Relaxed structures: LiNaClBr

Biaxial strain was applied to LiNaClBr in the (0001) plane. Positive strain is tensile. The atoms and the rest of the lattice relaxed, so that the only stress is the imposed one.

LiNaClBr (R3m), relaxed in PBE:
{"group": "R3m", "cell": {"a": 3.953, "c": 19.566}, "sites": [["Br", "3a", 0, 0, 0.2579], ["Cl", "3a", 0, 0, 0.744], ["Li", "3a", 0, 0, 0.003], ["Na", "3a", 0, 0, 0.4951]]}

LiNaClBr (R3m), -3% biaxial strain in the (0001) plane, relaxed in PBE:
{"group": "R3m", "cell": {"a": 3.834, "c": 19.932}, "sites": [["Br", "3a", 0, 0, 0.2579], ["Cl", "3a", 0, 0, 0.7433], ["Li", "3a", 0, 0, 0.0035], ["Na", "3a", 0, 0, 0.4953]]}

LiNaClBr (R3m), -1.5% biaxial strain in the (0001) plane, relaxed in PBE:
{"group": "R3m", "cell": {"a": 3.893, "c": 19.749}, "sites": [["Br", "3a", 0, 0, 0.7421], ["Cl", "3a", 0, 0, 0.2564], ["Li", "3a", 0, 0, 0.9967], ["Na", "3a", 0, 0, 0.5048]]}

LiNaClBr (R3m), +1.5% biaxial strain in the (0001) plane, relaxed in PBE:
{"group": "R3m", "cell": {"a": 4.012, "c": 19.382}, "sites": [["Br", "3a", 0, 0, 0.7421], ["Cl", "3a", 0, 0, 0.2556], ["Li", "3a", 0, 0, 0.9973], ["Na", "3a", 0, 0, 0.505]]}

LiNaClBr (R3m), +3% biaxial strain in the (0001) plane, relaxed in PBE:
{"group": "R3m", "cell": {"a": 4.071, "c": 19.197}, "sites": [["Br", "3a", 0, 0, 0.742], ["Cl", "3a", 0, 0, 0.2552], ["Li", "3a", 0, 0, 0.9977], ["Na", "3a", 0, 0, 0.5052]]}

LiNaClBr (R3m), +3% biaxial strain in the (0001) plane, other dimensions held, relaxed in PBE:
{"group": "R3m", "cell": {"a": 4.071, "c": 19.566}, "sites": [["Br", "3a", 0, 0, 0.7419], ["Cl", "3a", 0, 0, 0.2551], ["Li", "3a", 0, 0, 0.9978], ["Na", "3a", 0, 0, 0.5052]]}
